Crystal record: LiScAuGa (F-43m)

This crystal was modelled from LiScAuAl (F-43m) by replacing Al by Ga.

Method
VASP relaxed the cell in r2SCAN, with PBE PAW potentials (Li_sv, Sc_sv, Ga_d, Au), a 520 eV cutoff, Gaussian smearing of 0.02 eV. That geometry also served for the hybrid HSE06 (VASP).

Computing times, on virtual CPUs of a shared Intel Xeon server
Method | k-points | One run
r2SCAN (VASP) | 9×9×9 | not given
MS2 (GPAW) | 9×9×9 | 80 s on 2 CPUs
TASK (GPAW) | 9×9×9 | 70 s on 2 CPUs
SCAN0 (VASP) | 5×5×5 | not given
HSE06 (VASP) | 5×5×5 | not given
RPA@r2SCAN (VASP) | n/a | not given
One run is the wall time to compute the 4-atom cell from scratch, at fixed geometry with those k-points, plus any analysis of its bands, orbitals and charges, which differs between methods. The RPA's time for a cell covers about twenty starts of its program, on the primitive cell and several k-meshes, which count as one run.

A mobility here is the drift mobility that phonons alone allow, with no impurities, defects or alloy disorder; a Hall mobility can be 0.6 to 2 times that. It is from the Boltzmann equation at the r2SCAN geometry, with bands fitted to a separate HSE06 run and spin–orbit coupling added. The phonons and couplings are PBEsol's, as the program for them takes no meta-GGA. The phonons are adjusted to match the speeds of sound and zone-centre vibrations of r2SCAN (VASP), and PBEsol's permittivity is lowered by a rule tuned to measured ones. In tests with r2SCAN the mobility was 0.7 to 1.2 times the highest measured one for the purest crystals (Si, Ge, GaAs and InP). Across 33 crystals this ratio was typically 1.3, as it was with PBEsol, and between 0.8 and 5 in four cases out of five. A change of under about 10% can be numerical.

Structure
Cubic, F-43m (No. 216), with a = 6.380 Å
Li 4a (0, 0, 0)
Ga 4d (1/4, 1/4, 3/4)
Sc 4c (1/4, 1/4, 1/4)
Au 4b (0, 0, 1/2)

Properties
Property | Method and value
Band gap (eV) | r2SCAN gives 0.55, HSE06 gives 0.64
Formation energy (eV/atom) | r2SCAN gives −0.708
Volume per atom (Å³) | r2SCAN gives 16.23
Electron mobility at 300 K (mean over directions), in cm²/(V s) | r2SCAN gives 82

In r2SCAN the gap is indirect; the valence edge is mainly Sc d; the conduction edge is mainly Sc d and Au d. SCAN0 typically makes a semiconductor's gap 0.7 eV too wide. The hybrid SCAN0 in the program VASP disagrees on the band gap, giving 1.47 eV.

Stability
At 0 K, r2SCAN finds no imaginary vibration at the zone centre. The RPA's numerical error is about 5 meV per atom in a crystal with a clear gap and 15 in one without, or at times three times that, so it doesn't resolve smaller differences. In RPA@r2SCAN (VASP), at the r2SCAN geometry, this crystal's formation energy from the elements is −0.632 eV/atom.